Relaxed structures: NbMoCN

In NbMoCN, every Mo atom was replaced by Ti or W. Each began in the structure of NbMoCN, and the atoms and the lattice relaxed within its symmetry.

NbMoCN (P3m1), relaxed in revPBE (Quantum ESPRESSO):
{"group": "P3m1", "cell": {"a": 2.943, "c": 5.798}, "sites": [["C", "1a", 0, 0, 0.2418], ["Mo", "1b", "1/3", "2/3", 0.0046], ["N", "1c", "2/3", "1/3", 0.7526], ["Nb", "1b", "1/3", "2/3", 0.5011]]}

NbMoCN (P3m1), relaxed in r2SCAN (our DFT code):
{"group": "P3m1", "cell": {"a": 2.929, "c": 5.766}, "sites": [["C", "1a", 0, 0, 0.2416], ["Mo", "1b", "1/3", "2/3", 0.0043], ["N", "1c", "2/3", "1/3", 0.753], ["Nb", "1b", "1/3", "2/3", 0.5011]]}

NbMoCN (P3m1), relaxed in AM05 (SIESTA):
{"group": "P3m1", "cell": {"a": 2.907, "c": 5.75}, "sites": [["C", "1a", 0, 0, 0.2418], ["Mo", "1b", "1/3", "2/3", 0.0033], ["N", "1c", "2/3", "1/3", 0.7537], ["Nb", "1b", "1/3", "2/3", 0.5012]]}

NbTiCN (P3m1), relaxed in revPBE (Quantum ESPRESSO):
{"group": "P3m1", "cell": {"a": 3.069, "c": 5.409}, "sites": [["C", "1a", 0, 0, 0.2418], ["N", "1c", "2/3", "1/3", 0.762], ["Nb", "1b", "1/3", "2/3", 0.4965], ["Ti", "1b", "1/3", "2/3", 0.9997]]}

NbTiCN (P3m1), relaxed in r2SCAN (our DFT code):
{"group": "P3m1", "cell": {"a": 3.058, "c": 5.356}, "sites": [["C", "1a", 0, 0, 0.2417], ["N", "1c", "2/3", "1/3", 0.7624], ["Nb", "1b", "1/3", "2/3", 0.4963], ["Ti", "1b", "1/3", "2/3", 0.9997]]}

NbTiCN (P3m1), relaxed in AM05 (SIESTA):
{"group": "P3m1", "cell": {"a": 3.027, "c": 5.373}, "sites": [["C", "1a", 0, 0, 0.2407], ["N", "1c", "2/3", "1/3", 0.7625], ["Nb", "1b", "1/3", "2/3", 0.4977], ["Ti", "1b", "1/3", "2/3", 0.9992]]}

NbWCN (P3m1), relaxed in PBEsol (our DFT code):
{"group": "P3m1", "cell": {"a": 2.901, "c": 5.786}, "sites": [["C", "1a", 0, 0, 0.241], ["N", "1c", "2/3", "1/3", 0.7565], ["Nb", "1b", "1/3", "2/3", 0.4993], ["W", "1b", "1/3", "2/3", 0.0033]]}

NbWCN (P3m1), relaxed in revPBE (Quantum ESPRESSO):
{"group": "P3m1", "cell": {"a": 2.936, "c": 5.842}, "sites": [["C", "1a", 0, 0, 0.2406], ["N", "1c", "2/3", "1/3", 0.7566], ["Nb", "1b", "1/3", "2/3", 0.4986], ["W", "1b", "1/3", "2/3", 0.0042]]}

NbWCN (P3m1), relaxed in r2SCAN (our DFT code):
{"group": "P3m1", "cell": {"a": 2.919, "c": 5.811}, "sites": [["C", "1a", 0, 0, 0.2399], ["N", "1c", "2/3", "1/3", 0.7574], ["Nb", "1b", "1/3", "2/3", 0.4988], ["W", "1b", "1/3", "2/3", 0.0039]]}

NbWCN (P3m1), relaxed in AM05 (SIESTA):
{"group": "P3m1", "cell": {"a": 2.904, "c": 5.789}, "sites": [["C", "1a", 0, 0, 0.2411], ["N", "1c", "2/3", "1/3", 0.7562], ["Nb", "1b", "1/3", "2/3", 0.4993], ["W", "1b", "1/3", "2/3", 0.0034]]}

NbTiCN (P3m1), held on the lattice of NbMoCN, relaxed in PBEsol (our DFT code):
{"group": "P3m1", "cell": {"a": 2.905, "c": 5.745}, "sites": [["C", "1a", 0, 0, 0.2384], ["N", "1c", "2/3", "1/3", 0.7663], ["Nb", "1b", "1/3", "2/3", 0.4977], ["Ti", "1b", "1/3", "2/3", 0.9975]]}

NbTiCN (P3m1), held on the lattice of NbMoCN, relaxed in revPBE (Quantum ESPRESSO):
{"group": "P3m1", "cell": {"a": 2.943, "c": 5.798}, "sites": [["C", "1a", 0, 0, 0.239], ["N", "1c", "2/3", "1/3", 0.7667], ["Nb", "1b", "1/3", "2/3", 0.4963], ["Ti", "1b", "1/3", "2/3", 0.998]]}

NbTiCN (P3m1), held on the lattice of NbMoCN, relaxed in r2SCAN (our DFT code):
{"group": "P3m1", "cell": {"a": 2.929, "c": 5.766}, "sites": [["C", "1a", 0, 0, 0.2372], ["N", "1c", "2/3", "1/3", 0.77], ["Nb", "1b", "1/3", "2/3", 0.4952], ["Ti", "1b", "1/3", "2/3", 0.9976]]}

NbTiCN (P3m1), held on the lattice of NbMoCN, relaxed in AM05 (SIESTA):
{"group": "P3m1", "cell": {"a": 2.907, "c": 5.75}, "sites": [["C", "1a", 0, 0, 0.2387], ["N", "1c", "2/3", "1/3", 0.7655], ["Nb", "1b", "1/3", "2/3", 0.498], ["Ti", "1b", "1/3", "2/3", 0.9978]]}
